Relaxed structures: TaAl3

In TaAl3, every Al atom was replaced by Ni or Ga. Each began in the structure of TaAl3, and the atoms and the lattice relaxed within its symmetry.

TaAl3 (I4/mmm), relaxed in vdW-DF (SIESTA):
{"group": "I4/mmm", "cell": {"a": 3.892, "c": 8.645}, "sites": [["Al", "2b", 0, 0, 0.5], ["Al", "4d", 0, 0.5, 0.25], ["Ta", "2a", 0, 0, 0]]}

TaNi3 (I4/mmm), relaxed in vdW-DF (SIESTA):
{"group": "I4/mmm", "cell": {"a": 3.68, "c": 7.592}, "sites": [["Ni", "2b", 0, 0, 0.5], ["Ni", "4d", 0, 0.5, 0.25], ["Ta", "2a", 0, 0, 0]]}

TaGa3 (I4/mmm), relaxed in vdW-DF (SIESTA):
{"group": "I4/mmm", "cell": {"a": 3.896, "c": 8.934}, "sites": [["Ga", "2b", 0, 0, 0.5], ["Ga", "4d", 0, 0.5, 0.25], ["Ta", "2a", 0, 0, 0]]}

TaGa3 (I4/mmm), held on the lattice of TaAl3, relaxed in r2SCAN (our DFT code):
{"group": "I4/mmm", "cell": {"a": 3.835, "c": 8.505}, "sites": [["Ga", "2b", 0, 0, 0.5], ["Ga", "4d", 0, 0.5, 0.25], ["Ta", "2a", 0, 0, 0]]}

TaGa3 (I4/mmm), held on the lattice of TaAl3, relaxed in vdW-DF (SIESTA):
{"group": "I4/mmm", "cell": {"a": 3.892, "c": 8.644}, "sites": [["Ga", "2b", 0, 0, 0.5], ["Ga", "4d", 0, 0.5, 0.25], ["Ta", "2a", 0, 0, 0]]}
